Trigonal V4Nb from first principles

V4Nb was built from V4W (R-3m) by replacing W by Nb.

How was it computed?
Structure relaxed by r2SCAN in a DFT program. Relaxed separately: PBEsol.

Computing times, on virtual CPUs of a shared AMD EPYC server
Method | k-points | One run
r2SCAN | 11×11×11 | 40 s on 1 CPU
PBEsol | 11×11×11 | 22 s on 1 CPU
One run is the wall time to compute the 5-atom cell from scratch, at fixed geometry with those k-points, plus any analysis of its bands, orbitals and charges, which differs between methods.

The plasma energy is the unscreened one, from the bands' slopes on the Fermi surface, which was sampled on a fine grid of its own, and not on the k-mesh. It is not the plasmon's energy, which is shifted by transitions between bands. Among metals that have been measured, Drude fits to optical data mostly come within 10% of such values for simple and noble metals. They are up to about 40% lower for transition metals and their compounds, and lower still for strongly correlated ones. The mean over directions is a root mean square. The product ρλ of resistivity and mean free path follows from the Fermi surface alone, which was sampled on a fine grid of its own, and not on the k-mesh. It assumes one mean free path λ for all electrons, and gives neither ρ nor λ by itself. The smaller it is, the less resistivity a thin film's or wire's surfaces add. As a guide to real films it is rough: among metals that have been measured, fits to resistivity against thickness match it for some, and are larger for most, at times tenfold. The mean over directions is a harmonic one.

Where are the atoms?
The crystal is trigonal (R-3m). Its primitive cell in POSCAR format:
V4Nb
1.0
2.1466 1.2394 4.4594
-2.1466 1.2394 4.4594
0 -2.4787 4.4594
V Nb
4 1
Direct
0.2007 0.2007 0.2007
0.7993 0.7993 0.7993
0.4054 0.4054 0.4054
0.5946 0.5946 0.5946
0 0 0

What does the calculation predict?
Property | Method and value
Formation energy (eV/atom) | r2SCAN gives 0.043, PBEsol gives 0.040
Volume per atom (Å³) | r2SCAN gives 14.24, PBEsol gives 13.89
Drude plasma energy (mean over directions), in eV | r2SCAN gives 6.08, PBEsol gives 6.33
Resistivity times mean free path, ρλ (mean over directions), in 10⁻¹⁶ Ω m² | r2SCAN gives 5.15, PBEsol gives 4.70

It has no band gap in r2SCAN, and the states at the Fermi level are mainly V d.

What is known of its stability?
At 0 K, r2SCAN finds no imaginary vibration in a supercell of 320 atoms. In r2SCAN it is unstable against its elements.